Ho2CoSi2 (C2/m)

The starting structure is Materials Project mp-1205777.

VASP relaxed the atoms and the lattice in PBE, with PBE PAW potentials (Si, Co, Ho_3), a 520 eV cutoff, Gaussian smearing of 0.1 eV and 7×7×3 k-points along the computed cell's own vectors. The spins are collinear and spin–orbit coupling is left out, so no moment has an orbital part. An atom's moment is the part within a sphere round it, so the atoms' moments needn't add up to the cell's. In a test, a search of spin orders like the one below ended with antiparallel spins for three in four known antiferromagnets, and with parallel ones for seven in eight ferromagnets.

Computing times, on virtual CPUs of a shared server
Method | k-points | Work | Runs | Total CPU time
PBE (VASP) | 7×7×3 | 1 cell of 10 atoms, relaxed | 6 | 5.6 h
A total includes any relaxation, mostly from another method's geometry, and further runs for band edges, spin states, other properties or references, whose cells and meshes can differ.

The 4f electrons of Ho are frozen in the core, as in Ho³⁺, so no computed moment includes theirs. By Hund's rules the free ion has 10 μB, from spin and orbit together, and a crystal's field can lower that. The PBE formation energy is against the pure elements, each relaxed by the same method, and has no fitted corrections. In a test on known compounds, such values lay typically 0.05 eV per atom from measured enthalpies, and over 0.18 in one case of ten. It doesn't show whether the crystal is stable against other compounds.

Property | Method and value
Net spin moment of the 10-atom cell, without the 4f electrons of Ho | PBE gives 0.08 μB
Formation energy | PBE gives −0.772 eV/atom
Volume | PBE gives 18.54 Å³ per atom

In PBE the state given has no atom with a moment of 0.1 μB or more, and no gap or one of under 0.1 eV. Its spins started with sizes of 2.5 μB on Co. The crystal was first relaxed from a start with parallel spins, and two other patterns of signs were then tried at that geometry. The first state is the one given. The nearest other had no atom with a moment of 0.1 μB or more, with a net moment of 0.00 μB for this cell, and lay within 1 meV per atom of Co of it, above or below. So small a difference leaves the true order open. The relaxation kept the symmetry of the atoms and their starting spins. Any distortions of under 0.02 Å were then averaged out.

The crystal is monoclinic, C2/m (No. 12), with a = 10.369 Å, b = 4.119 Å, c = 9.946 Å, β = 119.2°. These and the sites are of the conventional cell, and the computed one has 10 atoms.

Element | Site | Position | Spin moment in PBE, without the 4f electrons of Ho (μB)
Si | 4i | 0.3488, 0, 0.4332 | 0.00
Si | 4i | 0.4934, 0, 0.1258 | 0.00
Co | 4i | 0.2734, 0, 0.6222 | 0.01
Ho | 4i | 0.0004, 0, 0.6715 | 0.00
Ho | 4i | 0.1863, 0, 0.1064 | 0.01